Relaxed structures: Cu2GaInO4

In Cu2GaInO4, one In atom in 4 was replaced by Zn or Cd. All runs used one cell of 32 atoms, in which the atoms and the lattice relaxed.

Zn substituting for In in Cu2GaInO4 (P-3m1), 1 in 4, relaxed in PBEsol (VASP):
{"group": "P-3m1", "cell": {"a": 6.199, "c": 11.529}, "sites": [["Cu", "2d", "1/3", "2/3", 0.7587], ["Cu", "6i", 0.1658, 0.3316, 0.2444], ["Ga", "1a", 0, 0, 0], ["Ga", "3e", 0, 0.5, 0], ["In", "3f", 0, 0.5, 0.5], ["O", "2d", "1/3", "2/3", 0.6022], ["O", "2d", "1/3", "2/3", 0.9175], ["O", "6i", 0.1626, 0.3252, 0.4011], ["O", "6i", 0.1664, 0.3329, 0.0843], ["Zn", "1b", 0, 0, 0.5]]}

Cd substituting for In in Cu2GaInO4 (P-3m1), 1 in 4, relaxed in PBEsol (VASP):
{"group": "P-3m1", "cell": {"a": 6.273, "c": 11.573}, "sites": [["Cd", "1b", 0, 0, 0.5], ["Cu", "2d", "1/3", "2/3", 0.7585], ["Cu", "6i", 0.1783, 0.3566, 0.2411], ["Ga", "1a", 0, 0, 0], ["Ga", "3e", 0, 0.5, 0], ["In", "3f", 0, 0.5, 0.5], ["O", "2d", "1/3", "2/3", 0.6017], ["O", "2d", "1/3", "2/3", 0.9171], ["O", "6i", 0.1672, 0.3343, 0.0823], ["O", "6i", 0.1735, 0.347, 0.3968]]}
